Relaxed structures: Sr

In pure Sr, every Sr atom was replaced by Na or Ta. Each began in the structure of Sr, and the atoms and the lattice relaxed within its symmetry.

Sr (Im-3m), relaxed in PBE (GPAW):
{"group": "Im-3m", "cell": {"a": 4.751}, "sites": [["Sr", "2a", 0, 0, 0]]}

Sr (Im-3m), relaxed in LDA (VASP):
{"group": "Im-3m", "cell": {"a": 4.572}, "sites": [["Sr", "2a", 0, 0, 0]]}

Sr (Im-3m), relaxed in TPSS (VASP):
{"group": "Im-3m", "cell": {"a": 4.753}, "sites": [["Sr", "2a", 0, 0, 0]]}

Na (Im-3m), relaxed in PBE (GPAW):
{"group": "Im-3m", "cell": {"a": 4.202}, "sites": [["Na", "2a", 0, 0, 0]]}

Na (Im-3m), relaxed in LDA (VASP):
{"group": "Im-3m", "cell": {"a": 4.048}, "sites": [["Na", "2a", 0, 0, 0]]}

Na (Im-3m), relaxed in TPSS (VASP):
{"group": "Im-3m", "cell": {"a": 4.231}, "sites": [["Na", "2a", 0, 0, 0]]}

Ta (Im-3m), relaxed in TPSS (VASP):
{"group": "Im-3m", "cell": {"a": 3.295}, "sites": [["Ta", "2a", 0, 0, 0]]}
